Crystal record: Fe3Co3Ga2C (P4mm)

The starting structure is that of Co6Ga2C (P4/mmm), with half of the Co replaced by Fe in one ordered arrangement.

Structure relaxed by PBE in the program GPAW. Relaxed separately: the machine-learned potential PET-OMat-S.

Computing times, on virtual CPUs of a shared server
Method | k-points | One run
PBE (GPAW) | 9×9×5 | 4.2 min on 8 CPUs
PET-OMat-S | n/a | under 1 s on 1 CPU
One run is the wall time to compute the 9-atom cell from scratch, at fixed geometry with those k-points, plus any analysis of its bands, orbitals and charges, which differs between methods.

The density of states is a broadened average over interpolated bands, and can be 20% or more from the value at the Fermi level itself. The formation energy's elemental references include diamond-cubic C. The spins were started parallel, and another order may lie lower. The k-mesh alone can make changes of about 3% in the density of states, so its trend here is hardly resolved.

The crystal is tetragonal (P4mm). Its primitive cell in extended XYZ format, in Å:
9
Lattice="-3.7694 0 0 0 -3.7694 0 0 0 7.1465" pbc="T T T"
C -1.885 -1.885 0.027
Fe -1.885 -1.885 5.238
Fe -1.885 0 3.569
Fe 0 -1.885 3.569
Co -1.885 -1.885 1.913
Co -1.885 0 7.146
Co 0 -1.885 7.146
Ga 0 0 5.38
Ga 0 0 1.745

Property | Method and value
Formation energy (eV/atom) | PBE gives −0.107, PET-OMat-S gives −0.113
Spin moment per atom (μB) | PBE gives 0.80
Volume per atom (Å³) | PBE gives 11.28, PET-OMat-S gives 11.14
Bulk modulus (GPa) | PET-OMat-S gives 175
Density of states at E_F (states/eV per atom) | PBE gives 0.68

It has no band gap in PBE, and the states at the Fermi level are mainly Co d and Fe d.

At 0 K, PET-OMat-S finds no imaginary vibration in a supercell of 36 atoms.